Relaxed structures: PdTaNbSe6

Biaxial strain was applied to PdTaNbSe6 in the (001) plane. Positive strain is tensile. Indices refer to the conventional cell of the ordered crystal (Cm). The atoms and the rest of the lattice relaxed, so that the only stress is the imposed one.

PdTaNbSe6 (Cm), -1.5% biaxial strain in the (001) plane, relaxed in r2SCAN+rVV10:
{"group": "Cm", "cell": {"a": 12.426, "b": 3.331, "c": 10.489, "beta": 115.93}, "sites": [["Nb", "2a", 0.3196, 0, 0.71], ["Pd", "2a", 0.4995, 0.5, 0.9992], ["Se", "2a", 0.0055, 0, 0.2376], ["Se", "2a", 0.157, 0.5, 0.5384], ["Se", "2a", 0.2188, 0, 0.126], ["Se", "2a", 0.2805, 0.5, 0.8747], ["Se", "2a", 0.3427, 0, 0.4606], ["Se", "2a", 0.4955, 0.5, 0.7625], ["Ta", "2a", 0.1808, 0.5, 0.2911]]}

PdTaNbSe6 (Cm), -1.5% biaxial strain in the (001) plane, relaxed in rVV10:
{"group": "Cm", "cell": {"a": 12.488, "b": 3.374, "c": 10.663, "beta": 115.84}, "sites": [["Nb", "2a", 0.3195, 0, 0.7104], ["Pd", "2a", 0.4995, 0.5, 0.9991], ["Se", "2a", 0.0042, 0, 0.2376], ["Se", "2a", 0.155, 0.5, 0.538], ["Se", "2a", 0.2219, 0, 0.1273], ["Se", "2a", 0.2773, 0.5, 0.8731], ["Se", "2a", 0.3447, 0, 0.4615], ["Se", "2a", 0.4968, 0.5, 0.7624], ["Ta", "2a", 0.1811, 0.5, 0.2907]]}

PdTaNbSe6 (Cm), -0.75% biaxial strain in the (001) plane, relaxed in r2SCAN+rVV10:
{"group": "Cm", "cell": {"a": 12.52, "b": 3.357, "c": 10.49, "beta": 116.22}, "sites": [["Nb", "2a", 0.3199, 0, 0.7103], ["Pd", "2a", 0.4995, 0.5, 0.9992], ["Se", "2a", 0.0067, 0, 0.238], ["Se", "2a", 0.1582, 0.5, 0.5386], ["Se", "2a", 0.2178, 0, 0.126], ["Se", "2a", 0.2815, 0.5, 0.8746], ["Se", "2a", 0.3415, 0, 0.4605], ["Se", "2a", 0.4943, 0.5, 0.762], ["Ta", "2a", 0.1805, 0.5, 0.2908]]}

PdTaNbSe6 (Cm), -0.75% biaxial strain in the (001) plane, relaxed in rVV10:
{"group": "Cm", "cell": {"a": 12.583, "b": 3.4, "c": 10.657, "beta": 116.13}, "sites": [["Nb", "2a", 0.3197, 0, 0.7107], ["Pd", "2a", 0.4995, 0.5, 0.9991], ["Se", "2a", 0.0054, 0, 0.2382], ["Se", "2a", 0.1562, 0.5, 0.5381], ["Se", "2a", 0.2209, 0, 0.1272], ["Se", "2a", 0.2783, 0.5, 0.8731], ["Se", "2a", 0.3435, 0, 0.4613], ["Se", "2a", 0.4956, 0.5, 0.7618], ["Ta", "2a", 0.1808, 0.5, 0.2904]]}

PdTaNbSe6 (Cm), +0.75% biaxial strain in the (001) plane, relaxed in r2SCAN+rVV10:
{"group": "Cm", "cell": {"a": 12.71, "b": 3.407, "c": 10.485, "beta": 116.73}, "sites": [["Nb", "2a", 0.3205, 0, 0.7108], ["Pd", "2a", 0.4995, 0.5, 0.9992], ["Se", "2a", 0.0091, 0, 0.2392], ["Se", "2a", 0.1608, 0.5, 0.5393], ["Se", "2a", 0.2155, 0, 0.1257], ["Se", "2a", 0.2838, 0.5, 0.8748], ["Se", "2a", 0.339, 0, 0.4598], ["Se", "2a", 0.492, 0.5, 0.7609], ["Ta", "2a", 0.1798, 0.5, 0.2902]]}

PdTaNbSe6 (Cm), +0.75% biaxial strain in the (001) plane, relaxed in rVV10:
{"group": "Cm", "cell": {"a": 12.773, "b": 3.451, "c": 10.641, "beta": 116.62}, "sites": [["Nb", "2a", 0.3204, 0, 0.7113], ["Pd", "2a", 0.4995, 0.5, 0.9992], ["Se", "2a", 0.0078, 0, 0.2396], ["Se", "2a", 0.1588, 0.5, 0.5389], ["Se", "2a", 0.2186, 0, 0.1266], ["Se", "2a", 0.2806, 0.5, 0.8736], ["Se", "2a", 0.341, 0, 0.4606], ["Se", "2a", 0.4932, 0.5, 0.7605], ["Ta", "2a", 0.1801, 0.5, 0.2897]]}

PdTaNbSe6 (Cm), +1.5% biaxial strain in the (001) plane, relaxed in r2SCAN+rVV10:
{"group": "Cm", "cell": {"a": 12.804, "b": 3.433, "c": 10.486, "beta": 116.99}, "sites": [["Nb", "2a", 0.1793, 0.5, 0.2889], ["Pd", "2a", 0.0005, 0, 0.0008], ["Se", "2a", 0.0093, 0, 0.2396], ["Se", "2a", 0.1623, 0.5, 0.5405], ["Se", "2a", 0.2151, 0, 0.1251], ["Se", "2a", 0.2856, 0.5, 0.8745], ["Se", "2a", 0.3379, 0, 0.4604], ["Se", "2a", 0.4897, 0.5, 0.7603], ["Ta", "2a", 0.3204, 0, 0.71]]}

PdTaNbSe6 (Cm), +1.5% biaxial strain in the (001) plane, relaxed in rVV10:
{"group": "Cm", "cell": {"a": 12.868, "b": 3.477, "c": 10.635, "beta": 116.85}, "sites": [["Nb", "2a", 0.3207, 0, 0.7116], ["Pd", "2a", 0.4995, 0.5, 0.9992], ["Se", "2a", 0.009, 0, 0.2403], ["Se", "2a", 0.16, 0.5, 0.5393], ["Se", "2a", 0.2175, 0, 0.1264], ["Se", "2a", 0.2818, 0.5, 0.8739], ["Se", "2a", 0.3398, 0, 0.4602], ["Se", "2a", 0.492, 0.5, 0.7599], ["Ta", "2a", 0.1797, 0.5, 0.2894]]}

PdTaNbSe6 (Cm), +1.5% biaxial strain in the (001) plane, other dimensions held, relaxed in r2SCAN+rVV10:
{"group": "Cm", "cell": {"a": 12.804, "b": 3.433, "c": 10.519, "beta": 116.82}, "sites": [["Nb", "2a", 0.3206, 0, 0.7106], ["Pd", "2a", 0.4995, 0.5, 0.9992], ["Se", "2a", 0.0104, 0, 0.2393], ["Se", "2a", 0.1623, 0.5, 0.5397], ["Se", "2a", 0.2143, 0, 0.1259], ["Se", "2a", 0.285, 0.5, 0.8745], ["Se", "2a", 0.3375, 0, 0.4593], ["Se", "2a", 0.4907, 0.5, 0.7609], ["Ta", "2a", 0.1798, 0.5, 0.2904]]}

PdTaNbSe6 (Cm), +1.5% biaxial strain in the (001) plane, other dimensions held, relaxed in rVV10:
{"group": "Cm", "cell": {"a": 12.868, "b": 3.477, "c": 10.681, "beta": 116.73}, "sites": [["Nb", "2a", 0.3204, 0, 0.7111], ["Pd", "2a", 0.4995, 0.5, 0.9992], ["Se", "2a", 0.0091, 0, 0.2397], ["Se", "2a", 0.1601, 0.5, 0.5391], ["Se", "2a", 0.2175, 0, 0.1271], ["Se", "2a", 0.2818, 0.5, 0.8732], ["Se", "2a", 0.3397, 0, 0.4602], ["Se", "2a", 0.4919, 0.5, 0.7605], ["Ta", "2a", 0.1801, 0.5, 0.2899]]}
